Crystal record: Sc2AsSe (P4/mmm)

The starting structure is a calculated one from the Alexandria database (agm003186245).

Structure relaxed by r2SCAN in the program VASP. Relaxed separately: the hybrid HSE06 (VASP).

Computing times, on virtual CPUs of a shared Intel Xeon server
Method | k-points | One run
r2SCAN (VASP) | 10×10×7 | 96 s on 1 CPU
TPSS (VASP) | 10×10×7 | 2.1 min on 1 CPU
TM (VASP) | 10×10×7 | 1.7 min on 1 CPU
HSE06 (VASP) | 8×8×6 | 5.2 min on 16 CPUs
One run is the wall time to compute the 4-atom cell from scratch, at fixed geometry with those k-points, plus any analysis of its bands, orbitals and charges, which differs between methods. HSE06 (VASP) takes its exact exchange from every second k-point along each axis.

The thermal expansion is from quasi-harmonic theory to first order, for the perfect crystal. Against 74 measured crystals, r2SCAN's mean coefficient was typically 10% off, and one time in ten 30% or more. PBEsol's was no worse, at 9% and 21%. The phonons were computed in supercells, with k-meshes of their own and a smearing of 0.3 eV. The learned potential's expansion is only a rough guide: typically 10% off PBEsol's, and at times a third or more. A metal's electrons add a small part, which the learned potential leaves out. Against 8 measured crystals, r2SCAN and PBEsol were typically about a fifth too low across the c axis, and a tenth off along it. The c axis is each cell's own axis of highest symmetry. HSE06 tends to make a metal's bands too wide and its moments too large, so a GGA is often nearer to measurement.

The crystal is tetragonal (P4/mmm). Its primitive cell in JSON:
{"lattice_angstrom": [[3.8698, 0.0, 0.0], [0.0, 3.8698, 0.0], [0.0, 0.0, 5.4655]], "species": ["Sc", "Sc", "As", "Se"], "fractional": [[0.0, 0.0, 0.0], [0.5, 0.5, 0.5], [0.0, 0.0, 0.5], [0.5, 0.5, 0.0]]}

At 0 K, r2SCAN finds no imaginary vibration at the zone centre.

Formation energy (eV/atom): r2SCAN gives −1.760, HSE06 gives −1.739
Volume per atom (Å³): r2SCAN gives 20.46, HSE06 gives 20.20
Mean linear thermal expansion coefficient at 300 K (10⁻⁶/K): r2SCAN gives 11.7
Thermal expansion coefficient across the c axis at 300 K (10⁻⁶/K): r2SCAN gives 11.9

It has no band gap in r2SCAN, and the states at the Fermi level are mainly Sc d. It has none in HSE06 either.